Crystal record: Ag2PdBr4 (P4/mmm)

Ag2PdBr4 was built from K2PdBr4 (P4/mmm) by replacing K by Ag.

VASP relaxed the cell in PBEsol, with PBE PAW potentials (Br, Pd, Ag), a 520 eV cutoff, Gaussian smearing of 0.02 eV. That geometry also served for the hybrid HSE06@PBE (GPAW). A copy was also relaxed with the machine-learned potential PET-OMAD-S.

Computing times, on virtual CPUs of a shared server
Method | k-points | One run
PBEsol (VASP) | 3×3×6 | not given
r2SCAN (GPAW) | 3×3×6 | 4 min on 4 CPUs
HSE06@PBE (GPAW) | 2×2×3 | 1.8 min on 2 CPUs
PET-OMAD-S | n/a | under 1 s on 1 CPU
One run is the wall time to compute the 7-atom cell from scratch, at fixed geometry with those k-points, plus any analysis of its bands, orbitals and charges, which differs between methods.

A machine-learned potential finds that this structure, once disturbed, distorts and gains at least 95 meV per atom. The formation energy's elemental references include the Br2 molecule.

The crystal is tetragonal (P4/mmm). Its primitive cell in JSON:
{"lattice_angstrom": [[6.9466, 0.0, 0.0], [0.0, 6.9466, 0.0], [0.0, 0.0, 3.601]], "species": ["Ag", "Ag", "Br", "Br", "Br", "Br", "Pd"], "fractional": [[0.0, 0.5, 0.5], [0.5, 0.0, 0.5], [0.7545, 0.7545, 0.0], [0.2455, 0.2455, 0.0], [0.7545, 0.2455, 0.0], [0.2455, 0.7545, 0.0], [0.0, 0.0, 0.0]]}

Pd has 4 Br at 2.41 Å.

Method | Band gap (eV) | Formation energy (eV/atom) | Volume per atom (Å³) | Highest TO phonon at Γ (cm⁻¹)
PBEsol | 0.18 | −0.307 | 24.82 | 272
HSE06@PBE | 1.47 | n/a | n/a | n/a
PET-OMAD-S | n/a | −0.300 | 24.69 | 272

RPBE in the program GPAW disagrees on the volume per atom, giving 29.96 Å³. Local-orbital PBE in the program CP2K disagrees on the volume per atom, giving 27.74 Å³.

At 0 K, PBEsol finds it unstable, with imaginary vibration at the zone centre (down to 84i cm⁻¹).